Relaxed structures: CrS2

Films of CrS2 with (110) faces were cut to different thicknesses. Each has the bulk's composition, and bare surfaces. The in-plane lattice was held at the bulk's, and all atoms relaxed.

CrS2 (I-42d), spin-polarized, relaxed in PBE (GPAW):
{"group": "I-42d", "cell": {"a": 5.491, "c": 9.748}, "sites": [["Cr", "4a", 0, 0, 0], ["S", "8d", 0.2143, 0.25, 0.125]]}

The (110) surface of CrS2 (I-42d), 5.4 Å film, spin-polarized, relaxed in PBE (GPAW):
9
Lattice="6.227 0.2405 0 -1.627 6.0155 0 0 0 16.6268" pbc="T T F"
S 0.845 1.8 6.849
S 2.381 5.497 6.967
Cr 5.758 0.602 8.271
Cr 2.374 0.664 8.313
S 3.783 2.52 8.339
S -0.605 4.781 8.288
Cr 1.815 3.468 8.356
S 2.363 5.472 9.66
S 0.834 1.784 9.777

The (110) surface of CrS2 (I-42d), 7.2 Å film, spin-polarized, relaxed in PBE (GPAW):
12
Lattice="6.227 0.2405 0 -1.627 6.0155 0 0 0 18.4298" pbc="T T F"
S 1.892 5.096 6.653
S 1.287 1.814 6.943
Cr 2.689 0.431 8.089
Cr 1.899 3.494 8.246
S 3.89 2.518 8.328
S -0.97 5.295 8.562
S 2.144 5.415 9.867
S 0.777 2.397 10.102
Cr 5.012 3.614 10.184
Cr 5.802 0.551 10.341
S 4.401 1.934 11.487
S -1.222 4.976 11.776

The (110) surface of CrS2 (I-42d), 9.0 Å film, spin-polarized, relaxed in PBE (GPAW):
15
Lattice="6.227 0.2405 0 -1.627 6.0155 0 0 0 20.2329" pbc="T T F"
S 0.085 2.266 6.281
S 2.395 4.805 6.933
Cr 1.043 3.157 7.8
S 3.034 2.076 8.079
S -0.34 5.057 8.319
Cr 1.641 6.014 8.535
S 0.151 2.117 9.75
Cr -1.438 5.877 10.116
S 2.625 5.481 10.483
Cr -0.651 2.897 11.698
S -0.328 5.072 11.914
S 3.523 2.741 12.154
Cr 1.898 4.319 12.433
S 0.727 2.537 13.3
S 2.462 5.5 13.952
